Relaxed structures: Ge7Si2C3

In Ge7Si2C3, every Ge atom was replaced by Sn or Pb. Each began in the structure of Ge7Si2C3, and the atoms and the lattice relaxed within its symmetry.

Ge7Si2C3 (Cm), relaxed in PBEsol (VASP):
{"group": "Cm", "cell": {"a": 11.896, "b": 3.562, "c": 10.243, "beta": 115.27}, "sites": [["C", "2a", 0.3321, 0, 0.6486], ["C", "2a", 0.3397, 0, 0.189], ["C", "2a", 0.4979, 0.5, 0.5027], ["Ge", "2a", 0.1721, 0, 0.6778], ["Ge", "2a", 0.1818, 0, 0.2078], ["Ge", "2a", 0.3343, 0.5, 0.0792], ["Ge", "2a", 0.3501, 0.5, 0.5536], ["Ge", "2a", 0.4756, 0, 0.8377], ["Ge", "2a", 0.4856, 0, 0.3869], ["Ge", "2a", 0.4934, 0.5, 0.9955], ["Si", "2a", 0.1659, 0.5, 0.3415], ["Si", "2a", 0.1714, 0.5, 0.8298]]}

Sn7Si2C3 (Cm), relaxed in PBEsol (VASP):
{"group": "Cm", "cell": {"a": 13.12, "b": 3.895, "c": 11.406, "beta": 115.3}, "sites": [["C", "2a", 0.001, 0, 0.4973], ["C", "2a", 0.1611, 0.5, 0.8069], ["C", "2a", 0.1697, 0.5, 0.3586], ["Si", "2a", 0.3237, 0, 0.1718], ["Si", "2a", 0.3349, 0, 0.6528], ["Sn", "2a", 0.008, 0, 0.0032], ["Sn", "2a", 0.0138, 0.5, 0.6112], ["Sn", "2a", 0.0207, 0.5, 0.1765], ["Sn", "2a", 0.1504, 0, 0.4496], ["Sn", "2a", 0.1747, 0, 0.9183], ["Sn", "2a", 0.3155, 0.5, 0.7801], ["Sn", "2a", 0.3266, 0.5, 0.3237]]}

Pb7Si2C3 (Cm), unstable to distortion according to a learned potential, relaxed in PBEsol (VASP):
{"group": "Cm", "cell": {"a": 12.83, "b": 3.682, "c": 13.393, "beta": 106.8}, "sites": [["C", "2a", 0.0463, 0, 0.7633], ["C", "2a", 0.234, 0.5, 0.3609], ["C", "2a", 0.4978, 0, 0.4963], ["Pb", "2a", 0.0518, 0.5, 0.3488], ["Pb", "2a", 0.0542, 0, 0.0442], ["Pb", "2a", 0.0621, 0, 0.5992], ["Pb", "2a", 0.1375, 0.5, 0.8597], ["Pb", "2a", 0.2408, 0.5, 0.191], ["Pb", "2a", 0.3123, 0, 0.4519], ["Pb", "2a", 0.3786, 0.5, 0.794], ["Si", "2a", 0.2778, 0, 0.6382], ["Si", "2a", 0.4568, 0.5, 0.2025]]}
